Relaxed structures: SnC

In SnC, one Sn atom in 14 was replaced by Li or Sb. All runs used one cell of 28 atoms, in which the atoms and the lattice relaxed.

Li substituting for Sn in SnC (R-3m), 1 in 14, relaxed in r2SCAN (VASP):
{"group": "R3", "cell": {"a": 9.34, "c": 18.476}, "sites": [["C", "3a", 0, 0, 0.8149], ["C", "3a", 0, 0, 0.8959], ["C", "9b", 0.0485, 0.2412, 0.5623], ["C", "9b", 0.0486, 0.2462, 0.4841], ["C", "9b", 0.1426, 0.7151, 0.8155], ["C", "9b", 0.1452, 0.7138, 0.8966], ["Li", "3a", 0, 0, 0.4414], ["Sn", "3a", 0, 0, 0.2888], ["Sn", "9b", 0.0506, 0.2407, 0.1018], ["Sn", "9b", 0.0524, 0.2399, 0.9469], ["Sn", "9b", 0.1413, 0.718, 0.4339], ["Sn", "9b", 0.1436, 0.7149, 0.2784]]}

Li substituting for Sn in SnC (R-3m), 1 in 14, relaxed in PBEsol (GPAW):
{"group": "R3", "cell": {"a": 9.268, "c": 18.399}, "sites": [["C", "3a", 0, 0, 0.6719], ["C", "3a", 0, 0, 0.7527], ["C", "9b", 0.0486, 0.2412, 0.4194], ["C", "9b", 0.0489, 0.2472, 0.3412], ["C", "9b", 0.143, 0.7153, 0.673], ["C", "9b", 0.1453, 0.7138, 0.7538], ["Li", "3a", 0, 0, 0.2982], ["Sn", "3a", 0, 0, 0.1464], ["Sn", "9b", 0.0507, 0.2406, 0.9585], ["Sn", "9b", 0.0522, 0.2397, 0.8044], ["Sn", "9b", 0.141, 0.7176, 0.2906], ["Sn", "9b", 0.1439, 0.7149, 0.136]]}

Sb substituting for Sn in SnC (R-3m), 1 in 14, relaxed in r2SCAN (VASP):
{"group": "R3", "cell": {"a": 9.4, "c": 18.351}, "sites": [["C", "3a", 0, 0, 0.5289], ["C", "3a", 0, 0, 0.6136], ["C", "9b", 0.0487, 0.8084, 0.1955], ["C", "9b", 0.0491, 0.8105, 0.2803], ["C", "9b", 0.143, 0.4287, 0.613], ["C", "9b", 0.1438, 0.4298, 0.5287], ["Sb", "3a", 0, 0, 0.9945], ["Sn", "3a", 0, 0, 0.1525], ["Sn", "9b", 0.0465, 0.809, 0.6605], ["Sn", "9b", 0.0477, 0.8093, 0.8153], ["Sn", "9b", 0.1425, 0.4293, 0.1493], ["Sn", "9b", 0.1445, 0.4288, 0.9942]]}

Sb substituting for Sn in SnC (R-3m), 1 in 14, relaxed in PBEsol (GPAW):
{"group": "R3", "cell": {"a": 9.328, "c": 18.276}, "sites": [["C", "3a", 0, 0, 0.6724], ["C", "3a", 0, 0, 0.7565], ["C", "9b", 0.0472, 0.2369, 0.4234], ["C", "9b", 0.0473, 0.2373, 0.3397], ["C", "9b", 0.1417, 0.7154, 0.7565], ["C", "9b", 0.1438, 0.716, 0.6724], ["Sb", "3a", 0, 0, 0.2911], ["Sn", "3a", 0, 0, 0.1336], ["Sn", "9b", 0.0466, 0.2374, 0.8033], ["Sn", "9b", 0.0492, 0.238, 0.9579], ["Sn", "9b", 0.1425, 0.7136, 0.2916], ["Sn", "9b", 0.1426, 0.7143, 0.1374]]}
